Relaxed structures: C14H16Cu2N8S4

Hydrostatic pressure was applied to C14H16Cu2N8S4. The atoms and the lattice relaxed at each pressure.

C14H16Cu2N8S4 (P-1), spin-polarized, relaxed in r2SCAN+D3(BJ):
{"group": "P-1", "cell": {"a": 7.269, "b": 8.354, "c": 8.775, "alpha": 110.18, "beta": 91.45, "gamma": 107.48}, "sites": [["C", "2i", 0.1042, 0.7581, 0.2134], ["C", "2i", 0.19, 0.2803, 0.1857], ["C", "2i", 0.2102, 0.5102, 0.6189], ["C", "2i", 0.2532, 0.4827, 0.4544], ["C", "2i", 0.3291, 0.402, 0.138], ["C", "2i", 0.3923, 0.6124, 0.415], ["C", "2i", 0.4312, 0.5709, 0.2547], ["Cu", "2i", 0.0454, 0.8356, 0.5654], ["H", "2i", 0.1064, 0.1478, 0.0981], ["H", "2i", 0.119, 0.6336, 0.9714], ["H", "2i", 0.27, 0.8597, 0.0619], ["H", "2i", 0.2798, 0.6384, 0.719], ["H", "2i", 0.3527, 0.3612, 0.0112], ["H", "2i", 0.4275, 0.0235, 0.7174], ["H", "2i", 0.4595, 0.3296, 0.777], ["H", "2i", 0.4694, 0.7421, 0.51], ["N", "2i", 0.033, 0.3899, 0.7876], ["N", "2i", 0.0827, 0.3752, 0.6388], ["N", "2i", 0.152, 0.3191, 0.3392], ["N", "2i", 0.1681, 0.7522, 0.0712], ["S", "2i", 0.2066, 0.9524, 0.3884], ["S", "2i", 0.2688, 0.991, 0.7925]]}

C14H16Cu2N8S4 (P-1), spin-polarized, relaxed in rVV10:
{"group": "P-1", "cell": {"a": 7.35, "b": 8.442, "c": 8.751, "alpha": 109.47, "beta": 91.96, "gamma": 108.3}, "sites": [["C", "2i", 0.1061, 0.756, 0.2104], ["C", "2i", 0.1921, 0.2816, 0.1832], ["C", "2i", 0.2126, 0.5118, 0.6181], ["C", "2i", 0.2557, 0.484, 0.4531], ["C", "2i", 0.3324, 0.4038, 0.1355], ["C", "2i", 0.3961, 0.614, 0.413], ["C", "2i", 0.4353, 0.5729, 0.2525], ["Cu", "2i", 0.0514, 0.8349, 0.5671], ["H", "2i", 0.1081, 0.1488, 0.0952], ["H", "2i", 0.1195, 0.6296, 0.9674], ["H", "2i", 0.2705, 0.8573, 0.0553], ["H", "2i", 0.2848, 0.6398, 0.7183], ["H", "2i", 0.3566, 0.3632, 0.0086], ["H", "2i", 0.4368, 0.023, 0.7231], ["H", "2i", 0.4548, 0.3268, 0.7795], ["H", "2i", 0.4738, 0.744, 0.5079], ["N", "2i", 0.0329, 0.3922, 0.7893], ["N", "2i", 0.082, 0.3776, 0.6391], ["N", "2i", 0.1534, 0.3199, 0.3373], ["N", "2i", 0.1693, 0.7493, 0.067], ["S", "2i", 0.211, 0.952, 0.3854], ["S", "2i", 0.2769, 0.992, 0.7978]]}

C14H16Cu2N8S4 (P-1), spin-polarized, relaxed in r2SCAN+rVV10:
{"group": "P-1", "cell": {"a": 7.227, "b": 8.315, "c": 8.792, "alpha": 110.34, "beta": 91.37, "gamma": 106.95}, "sites": [["C", "2i", 0.1044, 0.7588, 0.2138], ["C", "2i", 0.1899, 0.2805, 0.1856], ["C", "2i", 0.2095, 0.5095, 0.6188], ["C", "2i", 0.2526, 0.4824, 0.4544], ["C", "2i", 0.3289, 0.4023, 0.1381], ["C", "2i", 0.3918, 0.6123, 0.4155], ["C", "2i", 0.431, 0.571, 0.2553], ["Cu", "2i", 0.044, 0.8365, 0.5657], ["H", "2i", 0.1064, 0.1479, 0.0976], ["H", "2i", 0.1191, 0.634, 0.9717], ["H", "2i", 0.2707, 0.8601, 0.0625], ["H", "2i", 0.2785, 0.6379, 0.7192], ["H", "2i", 0.3526, 0.3617, 0.0112], ["H", "2i", 0.4274, 0.0229, 0.7169], ["H", "2i", 0.4595, 0.3293, 0.7763], ["H", "2i", 0.4688, 0.7419, 0.5109], ["N", "2i", 0.033, 0.3889, 0.7871], ["N", "2i", 0.0826, 0.3741, 0.6383], ["N", "2i", 0.1516, 0.319, 0.3391], ["N", "2i", 0.1683, 0.7528, 0.0716], ["S", "2i", 0.2073, 0.953, 0.3891], ["S", "2i", 0.268, 0.9914, 0.7924]]}

C14H16Cu2N8S4 (P-1), spin-polarized, relaxed in HSE06+D3(BJ):
{"group": "P-1", "cell": {"a": 7.323, "b": 8.371, "c": 8.82, "alpha": 110.75, "beta": 90.6, "gamma": 108.36}, "sites": [["C", "2i", 0.1028, 0.7565, 0.2128], ["C", "2i", 0.1898, 0.2809, 0.187], ["C", "2i", 0.2118, 0.5112, 0.6197], ["C", "2i", 0.2549, 0.4833, 0.4548], ["C", "2i", 0.3294, 0.4027, 0.1395], ["C", "2i", 0.3944, 0.6135, 0.4161], ["C", "2i", 0.4325, 0.572, 0.256], ["Cu", "2i", 0.0474, 0.8361, 0.5655], ["H", "2i", 0.105, 0.1479, 0.0991], ["H", "2i", 0.117, 0.6318, 0.971], ["H", "2i", 0.2689, 0.8589, 0.0627], ["H", "2i", 0.2824, 0.6408, 0.7192], ["H", "2i", 0.3524, 0.3614, 0.0127], ["H", "2i", 0.4281, 0.022, 0.7162], ["H", "2i", 0.4579, 0.3276, 0.7756], ["H", "2i", 0.4723, 0.744, 0.511], ["N", "2i", 0.0346, 0.3915, 0.7877], ["N", "2i", 0.0844, 0.3769, 0.6399], ["N", "2i", 0.1528, 0.3199, 0.34], ["N", "2i", 0.1655, 0.7511, 0.0711], ["S", "2i", 0.208, 0.9518, 0.387], ["S", "2i", 0.27, 0.9925, 0.7925]]}

C14H16Cu2N8S4 (P-1), at 0.5 GPa, spin-polarized, relaxed in r2SCAN+D3(BJ):
{"group": "P-1", "cell": {"a": 7.115, "b": 8.274, "c": 8.73, "alpha": 110.38, "beta": 91.65, "gamma": 106.76}, "sites": [["C", "2i", 0.1039, 0.7595, 0.2128], ["C", "2i", 0.1931, 0.2801, 0.1831], ["C", "2i", 0.2115, 0.5105, 0.619], ["C", "2i", 0.2545, 0.4836, 0.4537], ["C", "2i", 0.332, 0.4034, 0.1356], ["C", "2i", 0.3934, 0.6149, 0.4146], ["C", "2i", 0.433, 0.5737, 0.2535], ["Cu", "2i", 0.0423, 0.8388, 0.5675], ["H", "2i", 0.1105, 0.1463, 0.0946], ["H", "2i", 0.1203, 0.6332, 0.9699], ["H", "2i", 0.2732, 0.8606, 0.0611], ["H", "2i", 0.2804, 0.6398, 0.72], ["H", "2i", 0.3563, 0.3627, 0.0082], ["H", "2i", 0.433, 0.0198, 0.7173], ["H", "2i", 0.4579, 0.3252, 0.7778], ["H", "2i", 0.4699, 0.7454, 0.5107], ["N", "2i", 0.0351, 0.3886, 0.7883], ["N", "2i", 0.0847, 0.3738, 0.6385], ["N", "2i", 0.154, 0.3187, 0.3374], ["N", "2i", 0.1691, 0.7532, 0.0701], ["S", "2i", 0.208, 0.9546, 0.3896], ["S", "2i", 0.2728, 0.9911, 0.7948]]}

C14H16Cu2N8S4 (P-1), at 0.5 GPa, spin-polarized, relaxed in rVV10:
{"group": "P-1", "cell": {"a": 7.223, "b": 8.359, "c": 8.691, "alpha": 109.48, "beta": 92.47, "gamma": 107.59}, "sites": [["C", "2i", 0.1053, 0.7574, 0.21], ["C", "2i", 0.195, 0.2817, 0.1809], ["C", "2i", 0.2131, 0.5126, 0.6185], ["C", "2i", 0.2564, 0.4853, 0.4526], ["C", "2i", 0.3353, 0.4054, 0.1338], ["C", "2i", 0.3966, 0.6167, 0.4133], ["C", "2i", 0.437, 0.5758, 0.2521], ["Cu", "2i", 0.0484, 0.8378, 0.5692], ["H", "2i", 0.1121, 0.1478, 0.092], ["H", "2i", 0.1205, 0.6292, 0.9662], ["H", "2i", 0.272, 0.8584, 0.0545], ["H", "2i", 0.2842, 0.6418, 0.7195], ["H", "2i", 0.3605, 0.3648, 0.0064], ["H", "2i", 0.4412, 0.0196, 0.7241], ["H", "2i", 0.4531, 0.3227, 0.7792], ["H", "2i", 0.4738, 0.7475, 0.5094], ["N", "2i", 0.0347, 0.3912, 0.7901], ["N", "2i", 0.0837, 0.3766, 0.639], ["N", "2i", 0.155, 0.32, 0.3356], ["N", "2i", 0.1697, 0.7503, 0.0662], ["S", "2i", 0.211, 0.9545, 0.3868], ["S", "2i", 0.2808, 0.9925, 0.8009]]}

C14H16Cu2N8S4 (P-1), at 0.5 GPa, spin-polarized, relaxed in r2SCAN+rVV10:
{"group": "P-1", "cell": {"a": 7.096, "b": 8.242, "c": 8.73, "alpha": 110.3, "beta": 91.76, "gamma": 106.38}, "sites": [["C", "2i", 0.1043, 0.7599, 0.213], ["C", "2i", 0.1929, 0.2805, 0.1833], ["C", "2i", 0.2107, 0.5103, 0.619], ["C", "2i", 0.2539, 0.4837, 0.4538], ["C", "2i", 0.3324, 0.4037, 0.1361], ["C", "2i", 0.3933, 0.6149, 0.4151], ["C", "2i", 0.4335, 0.5738, 0.2542], ["Cu", "2i", 0.0418, 0.8388, 0.5674], ["H", "2i", 0.1102, 0.1468, 0.0946], ["H", "2i", 0.1206, 0.6336, 0.97], ["H", "2i", 0.2737, 0.861, 0.0612], ["H", "2i", 0.2792, 0.6397, 0.7202], ["H", "2i", 0.357, 0.3631, 0.0086], ["H", "2i", 0.4327, 0.02, 0.7176], ["H", "2i", 0.4567, 0.3253, 0.777], ["H", "2i", 0.4699, 0.7452, 0.5115], ["N", "2i", 0.0346, 0.3882, 0.7882], ["N", "2i", 0.0842, 0.3734, 0.6383], ["N", "2i", 0.1534, 0.3191, 0.3374], ["N", "2i", 0.1696, 0.7536, 0.0703], ["S", "2i", 0.2086, 0.9548, 0.39], ["S", "2i", 0.272, 0.9915, 0.795]]}

C14H16Cu2N8S4 (P-1), at 0.5 GPa, spin-polarized, relaxed in HSE06+D3(BJ):
{"group": "P-1", "cell": {"a": 7.163, "b": 8.297, "c": 8.754, "alpha": 110.74, "beta": 91.08, "gamma": 107.68}, "sites": [["C", "2i", 0.1024, 0.7577, 0.2122], ["C", "2i", 0.1932, 0.2806, 0.1843], ["C", "2i", 0.2134, 0.5119, 0.6199], ["C", "2i", 0.2564, 0.4844, 0.4539], ["C", "2i", 0.3327, 0.4042, 0.1369], ["C", "2i", 0.3954, 0.6163, 0.4154], ["C", "2i", 0.4343, 0.5751, 0.2544], ["Cu", "2i", 0.0448, 0.8386, 0.5677], ["H", "2i", 0.1095, 0.1462, 0.0955], ["H", "2i", 0.1184, 0.6314, 0.9694], ["H", "2i", 0.272, 0.8597, 0.0617], ["H", "2i", 0.2836, 0.6424, 0.7203], ["H", "2i", 0.3563, 0.3628, 0.0094], ["H", "2i", 0.434, 0.0193, 0.7174], ["H", "2i", 0.4564, 0.323, 0.7769], ["H", "2i", 0.4727, 0.7478, 0.5113], ["N", "2i", 0.0368, 0.3905, 0.7887], ["N", "2i", 0.0866, 0.376, 0.6398], ["N", "2i", 0.1551, 0.3196, 0.338], ["N", "2i", 0.1666, 0.752, 0.0699], ["S", "2i", 0.2093, 0.9536, 0.3883], ["S", "2i", 0.2745, 0.9924, 0.7957]]}

C14H16Cu2N8S4 (P-1), at 1 GPa, spin-polarized, relaxed in r2SCAN+D3(BJ):
{"group": "P-1", "cell": {"a": 7.024, "b": 8.219, "c": 8.657, "alpha": 110.04, "beta": 92.29, "gamma": 106.45}, "sites": [["C", "2i", 0.1043, 0.7596, 0.2114], ["C", "2i", 0.1948, 0.28, 0.1817], ["C", "2i", 0.2123, 0.512, 0.6196], ["C", "2i", 0.2553, 0.4851, 0.4535], ["C", "2i", 0.3343, 0.4041, 0.134], ["C", "2i", 0.3943, 0.6172, 0.4141], ["C", "2i", 0.4348, 0.5756, 0.2523], ["Cu", "2i", 0.0423, 0.8391, 0.5681], ["H", "2i", 0.1125, 0.1452, 0.0929], ["H", "2i", 0.122, 0.632, 0.968], ["H", "2i", 0.2759, 0.8606, 0.0592], ["H", "2i", 0.2813, 0.6421, 0.7211], ["H", "2i", 0.3594, 0.363, 0.0061], ["H", "2i", 0.438, 0.0186, 0.7187], ["H", "2i", 0.4557, 0.3225, 0.779], ["H", "2i", 0.4707, 0.7485, 0.5106], ["N", "2i", 0.036, 0.389, 0.7899], ["N", "2i", 0.0855, 0.3743, 0.6392], ["N", "2i", 0.1548, 0.3191, 0.3366], ["N", "2i", 0.1708, 0.7531, 0.0683], ["S", "2i", 0.2092, 0.9553, 0.3894], ["S", "2i", 0.2771, 0.9914, 0.7974]]}

C14H16Cu2N8S4 (P-1), at 1 GPa, spin-polarized, relaxed in rVV10:
{"group": "P-1", "cell": {"a": 7.111, "b": 8.3, "c": 8.649, "alpha": 109.6, "beta": 92.83, "gamma": 107.02}, "sites": [["C", "2i", 0.1041, 0.7585, 0.2097], ["C", "2i", 0.1986, 0.2818, 0.1795], ["C", "2i", 0.214, 0.5135, 0.6192], ["C", "2i", 0.2574, 0.4867, 0.4527], ["C", "2i", 0.3388, 0.4069, 0.133], ["C", "2i", 0.3971, 0.6194, 0.4138], ["C", "2i", 0.4387, 0.5787, 0.2521], ["Cu", "2i", 0.0451, 0.8399, 0.5709], ["H", "2i", 0.1171, 0.1468, 0.0898], ["H", "2i", 0.1209, 0.629, 0.9652], ["H", "2i", 0.2732, 0.8593, 0.0542], ["H", "2i", 0.2843, 0.6436, 0.7211], ["H", "2i", 0.3652, 0.3663, 0.0052], ["H", "2i", 0.4445, 0.0164, 0.7246], ["H", "2i", 0.4515, 0.3186, 0.7786], ["H", "2i", 0.4735, 0.751, 0.5109], ["N", "2i", 0.0367, 0.3904, 0.791], ["N", "2i", 0.0856, 0.376, 0.6391], ["N", "2i", 0.1573, 0.3203, 0.3346], ["N", "2i", 0.1693, 0.7513, 0.0654], ["S", "2i", 0.2111, 0.956, 0.3882], ["S", "2i", 0.2835, 0.9924, 0.8032]]}

C14H16Cu2N8S4 (P-1), at 1 GPa, spin-polarized, relaxed in r2SCAN+rVV10:
{"group": "P-1", "cell": {"a": 7.005, "b": 8.187, "c": 8.66, "alpha": 110.02, "beta": 92.34, "gamma": 106.05}, "sites": [["C", "2i", 0.1047, 0.7601, 0.2117], ["C", "2i", 0.1948, 0.2802, 0.1818], ["C", "2i", 0.2115, 0.5117, 0.6195], ["C", "2i", 0.2547, 0.485, 0.4534], ["C", "2i", 0.3349, 0.4043, 0.1344], ["C", "2i", 0.3943, 0.617, 0.4146], ["C", "2i", 0.4354, 0.5756, 0.253], ["Cu", "2i", 0.0414, 0.8393, 0.5682], ["H", "2i", 0.1125, 0.1454, 0.0928], ["H", "2i", 0.1221, 0.6324, 0.9682], ["H", "2i", 0.276, 0.8613, 0.0593], ["H", "2i", 0.2802, 0.6417, 0.7212], ["H", "2i", 0.3603, 0.3631, 0.0065], ["H", "2i", 0.4377, 0.0184, 0.7191], ["H", "2i", 0.4544, 0.3227, 0.778], ["H", "2i", 0.471, 0.7481, 0.5116], ["N", "2i", 0.0354, 0.3884, 0.7895], ["N", "2i", 0.0849, 0.3737, 0.6388], ["N", "2i", 0.1543, 0.3193, 0.3365], ["N", "2i", 0.1713, 0.7536, 0.0687], ["S", "2i", 0.2097, 0.9557, 0.39], ["S", "2i", 0.2761, 0.9917, 0.7976]]}

C14H16Cu2N8S4 (P-1), at 1 GPa, spin-polarized, relaxed in HSE06+D3(BJ):
{"group": "P-1", "cell": {"a": 7.065, "b": 8.228, "c": 8.68, "alpha": 110.44, "beta": 91.72, "gamma": 107.22}, "sites": [["C", "2i", 0.103, 0.7583, 0.2112], ["C", "2i", 0.1949, 0.2802, 0.1825], ["C", "2i", 0.2138, 0.5129, 0.6202], ["C", "2i", 0.2568, 0.4855, 0.4534], ["C", "2i", 0.335, 0.4046, 0.1351], ["C", "2i", 0.3962, 0.6182, 0.4148], ["C", "2i", 0.4361, 0.5766, 0.2532], ["Cu", "2i", 0.0445, 0.8394, 0.5688], ["H", "2i", 0.1118, 0.1449, 0.0934], ["H", "2i", 0.1198, 0.6306, 0.9677], ["H", "2i", 0.2741, 0.8604, 0.0598], ["H", "2i", 0.2837, 0.6443, 0.7212], ["H", "2i", 0.3596, 0.3628, 0.0072], ["H", "2i", 0.4389, 0.0179, 0.7192], ["H", "2i", 0.4542, 0.3207, 0.778], ["H", "2i", 0.4734, 0.7504, 0.5113], ["N", "2i", 0.0374, 0.3904, 0.7898], ["N", "2i", 0.087, 0.376, 0.64], ["N", "2i", 0.1557, 0.3197, 0.3369], ["N", "2i", 0.1683, 0.7522, 0.0685], ["S", "2i", 0.2106, 0.9547, 0.3887], ["S", "2i", 0.2786, 0.9927, 0.7986]]}

C14H16Cu2N8S4 (P-1), at 1.5 GPa, spin-polarized, relaxed in r2SCAN+D3(BJ):
{"group": "P-1", "cell": {"a": 6.943, "b": 8.17, "c": 8.602, "alpha": 109.92, "beta": 92.78, "gamma": 106.09}, "sites": [["C", "2i", 0.1041, 0.7601, 0.2104], ["C", "2i", 0.1976, 0.2799, 0.1807], ["C", "2i", 0.2128, 0.5132, 0.6204], ["C", "2i", 0.256, 0.4864, 0.4535], ["C", "2i", 0.3373, 0.405, 0.1333], ["C", "2i", 0.395, 0.6194, 0.4144], ["C", "2i", 0.4366, 0.5778, 0.2522], ["Cu", "2i", 0.0407, 0.8403, 0.569], ["H", "2i", 0.1163, 0.144, 0.0915], ["H", "2i", 0.1226, 0.6313, 0.9665], ["H", "2i", 0.2773, 0.8612, 0.0578], ["H", "2i", 0.2813, 0.644, 0.7224], ["H", "2i", 0.3635, 0.3636, 0.0051], ["H", "2i", 0.4416, 0.0167, 0.72], ["H", "2i", 0.4537, 0.3195, 0.7788], ["H", "2i", 0.4711, 0.7514, 0.5117], ["N", "2i", 0.0371, 0.3889, 0.7911], ["N", "2i", 0.0865, 0.3743, 0.6397], ["N", "2i", 0.1562, 0.3194, 0.3359], ["N", "2i", 0.1712, 0.7535, 0.067], ["S", "2i", 0.2099, 0.9564, 0.3899], ["S", "2i", 0.28, 0.9917, 0.7998]]}

C14H16Cu2N8S4 (P-1), at 1.5 GPa, spin-polarized, relaxed in rVV10:
{"group": "P-1", "cell": {"a": 7.033, "b": 8.247, "c": 8.6, "alpha": 109.51, "beta": 93.3, "gamma": 106.61}, "sites": [["C", "2i", 0.1038, 0.7591, 0.2089], ["C", "2i", 0.2006, 0.2814, 0.1784], ["C", "2i", 0.2143, 0.5143, 0.6197], ["C", "2i", 0.2577, 0.4876, 0.4526], ["C", "2i", 0.341, 0.4073, 0.1321], ["C", "2i", 0.3974, 0.6212, 0.414], ["C", "2i", 0.4398, 0.5802, 0.2518], ["Cu", "2i", 0.0437, 0.8414, 0.5719], ["H", "2i", 0.1199, 0.1454, 0.0883], ["H", "2i", 0.1215, 0.6284, 0.964], ["H", "2i", 0.2745, 0.8598, 0.0532], ["H", "2i", 0.2842, 0.6451, 0.7222], ["H", "2i", 0.3684, 0.3662, 0.0041], ["H", "2i", 0.4479, 0.0143, 0.7252], ["H", "2i", 0.4503, 0.3164, 0.7787], ["H", "2i", 0.4734, 0.7534, 0.5116], ["N", "2i", 0.038, 0.3901, 0.792], ["N", "2i", 0.0865, 0.3757, 0.6394], ["N", "2i", 0.1581, 0.3202, 0.3338], ["N", "2i", 0.1696, 0.7517, 0.0644], ["S", "2i", 0.2118, 0.9572, 0.3889], ["S", "2i", 0.2866, 0.9928, 0.8052]]}

C14H16Cu2N8S4 (P-1), at 1.5 GPa, spin-polarized, relaxed in r2SCAN+rVV10:
{"group": "P-1", "cell": {"a": 6.928, "b": 8.141, "c": 8.608, "alpha": 109.93, "beta": 92.78, "gamma": 105.73}, "sites": [["C", "2i", 0.1046, 0.7606, 0.2109], ["C", "2i", 0.1974, 0.2801, 0.1807], ["C", "2i", 0.2119, 0.5127, 0.6202], ["C", "2i", 0.2553, 0.4861, 0.4535], ["C", "2i", 0.3378, 0.4051, 0.1337], ["C", "2i", 0.3951, 0.6191, 0.415], ["C", "2i", 0.4372, 0.5776, 0.2529], ["Cu", "2i", 0.0402, 0.8405, 0.5692], ["H", "2i", 0.116, 0.1443, 0.0912], ["H", "2i", 0.1228, 0.6318, 0.9667], ["H", "2i", 0.2775, 0.8618, 0.058], ["H", "2i", 0.2803, 0.6435, 0.7225], ["H", "2i", 0.3644, 0.3637, 0.0055], ["H", "2i", 0.4413, 0.0165, 0.7201], ["H", "2i", 0.4523, 0.3198, 0.7778], ["H", "2i", 0.4713, 0.7509, 0.5127], ["N", "2i", 0.0364, 0.3883, 0.7907], ["N", "2i", 0.0858, 0.3737, 0.6392], ["N", "2i", 0.1555, 0.3195, 0.3358], ["N", "2i", 0.1718, 0.754, 0.0674], ["S", "2i", 0.2106, 0.9567, 0.3906], ["S", "2i", 0.2791, 0.992, 0.7998]]}

C14H16Cu2N8S4 (P-1), at 1.5 GPa, spin-polarized, relaxed in HSE06+D3(BJ):
{"group": "P-1", "cell": {"a": 6.978, "b": 8.173, "c": 8.626, "alpha": 110.31, "beta": 92.19, "gamma": 106.78}, "sites": [["C", "2i", 0.103, 0.7589, 0.2105], ["C", "2i", 0.1973, 0.28, 0.1811], ["C", "2i", 0.2143, 0.5138, 0.6206], ["C", "2i", 0.2574, 0.4865, 0.4531], ["C", "2i", 0.3377, 0.4053, 0.1339], ["C", "2i", 0.3968, 0.6201, 0.4148], ["C", "2i", 0.4378, 0.5784, 0.2526], ["Cu", "2i", 0.0434, 0.8405, 0.57], ["H", "2i", 0.115, 0.1437, 0.0915], ["H", "2i", 0.1205, 0.6301, 0.9664], ["H", "2i", 0.2757, 0.8609, 0.0586], ["H", "2i", 0.284, 0.6457, 0.7222], ["H", "2i", 0.3633, 0.3633, 0.0057], ["H", "2i", 0.4425, 0.0163, 0.7206], ["H", "2i", 0.4523, 0.3181, 0.7782], ["H", "2i", 0.4736, 0.753, 0.5119], ["N", "2i", 0.0383, 0.3901, 0.7908], ["N", "2i", 0.0879, 0.3758, 0.6402], ["N", "2i", 0.1569, 0.3198, 0.3359], ["N", "2i", 0.1689, 0.7527, 0.0674], ["S", "2i", 0.2116, 0.9558, 0.3893], ["S", "2i", 0.2815, 0.9927, 0.801]]}

C14H16Cu2N8S4 (P-1), at 2 GPa, spin-polarized, relaxed in r2SCAN+D3(BJ):
{"group": "P-1", "cell": {"a": 6.875, "b": 8.114, "c": 8.565, "alpha": 110.01, "beta": 93.0, "gamma": 105.65}, "sites": [["C", "2i", 0.104, 0.7613, 0.2101], ["C", "2i", 0.1993, 0.2797, 0.1793], ["C", "2i", 0.2126, 0.5133, 0.6207], ["C", "2i", 0.2561, 0.4868, 0.4535], ["C", "2i", 0.3395, 0.4058, 0.1326], ["C", "2i", 0.3954, 0.6207, 0.4151], ["C", "2i", 0.438, 0.5793, 0.2526], ["Cu", "2i", 0.0393, 0.8423, 0.5705], ["H", "2i", 0.1186, 0.1431, 0.0893], ["H", "2i", 0.1235, 0.631, 0.9656], ["H", "2i", 0.2787, 0.8619, 0.057], ["H", "2i", 0.2809, 0.6446, 0.7236], ["H", "2i", 0.3668, 0.3642, 0.0042], ["H", "2i", 0.4443, 0.0134, 0.7201], ["H", "2i", 0.4519, 0.3173, 0.7778], ["H", "2i", 0.4714, 0.753, 0.5133], ["N", "2i", 0.0379, 0.3879, 0.7917], ["N", "2i", 0.0868, 0.3734, 0.6395], ["N", "2i", 0.1566, 0.3192, 0.3348], ["N", "2i", 0.1716, 0.7544, 0.0663], ["S", "2i", 0.2108, 0.9579, 0.3911], ["S", "2i", 0.2824, 0.9925, 0.8014]]}

C14H16Cu2N8S4 (P-1), at 2 GPa, spin-polarized, relaxed in rVV10:
{"group": "P-1", "cell": {"a": 6.968, "b": 8.186, "c": 8.566, "alpha": 109.54, "beta": 93.5, "gamma": 106.12}, "sites": [["C", "2i", 0.1047, 0.7597, 0.2087], ["C", "2i", 0.2007, 0.281, 0.1767], ["C", "2i", 0.2148, 0.5144, 0.62], ["C", "2i", 0.2579, 0.4878, 0.4523], ["C", "2i", 0.3416, 0.4075, 0.1307], ["C", "2i", 0.398, 0.6218, 0.414], ["C", "2i", 0.4408, 0.5808, 0.2513], ["Cu", "2i", 0.0435, 0.8422, 0.5731], ["H", "2i", 0.1198, 0.1447, 0.0859], ["H", "2i", 0.1228, 0.6282, 0.9629], ["H", "2i", 0.2775, 0.8602, 0.0531], ["H", "2i", 0.2854, 0.6454, 0.7232], ["H", "2i", 0.3693, 0.3664, 0.0022], ["H", "2i", 0.4487, 0.3154, 0.7787], ["H", "2i", 0.4503, 0.0131, 0.7246], ["H", "2i", 0.4747, 0.7541, 0.5126], ["N", "2i", 0.0382, 0.3895, 0.7925], ["N", "2i", 0.0867, 0.3751, 0.6394], ["N", "2i", 0.1577, 0.32, 0.3326], ["N", "2i", 0.1715, 0.752, 0.064], ["S", "2i", 0.2131, 0.9579, 0.3898], ["S", "2i", 0.2893, 0.9927, 0.8066]]}

C14H16Cu2N8S4 (P-1), at 2 GPa, spin-polarized, relaxed in r2SCAN+rVV10:
{"group": "P-1", "cell": {"a": 6.859, "b": 8.097, "c": 8.567, "alpha": 109.93, "beta": 93.11, "gamma": 105.39}, "sites": [["C", "2i", 0.1043, 0.7613, 0.2103], ["C", "2i", 0.1999, 0.2801, 0.1798], ["C", "2i", 0.2121, 0.5135, 0.6208], ["C", "2i", 0.2559, 0.487, 0.4537], ["C", "2i", 0.3403, 0.4061, 0.1332], ["C", "2i", 0.3955, 0.6211, 0.4156], ["C", "2i", 0.4386, 0.5796, 0.2532], ["Cu", "2i", 0.0385, 0.842, 0.5703], ["H", "2i", 0.1193, 0.1433, 0.0898], ["H", "2i", 0.1237, 0.6312, 0.9656], ["H", "2i", 0.2788, 0.8623, 0.057], ["H", "2i", 0.2802, 0.6449, 0.7237], ["H", "2i", 0.368, 0.3645, 0.0048], ["H", "2i", 0.444, 0.0138, 0.7205], ["H", "2i", 0.4509, 0.3169, 0.7772], ["H", "2i", 0.4714, 0.7534, 0.514], ["N", "2i", 0.0376, 0.3878, 0.7915], ["N", "2i", 0.0866, 0.3733, 0.6394], ["N", "2i", 0.1566, 0.3196, 0.3351], ["N", "2i", 0.172, 0.7545, 0.0664], ["S", "2i", 0.2114, 0.9578, 0.3913], ["S", "2i", 0.2816, 0.9926, 0.8017]]}
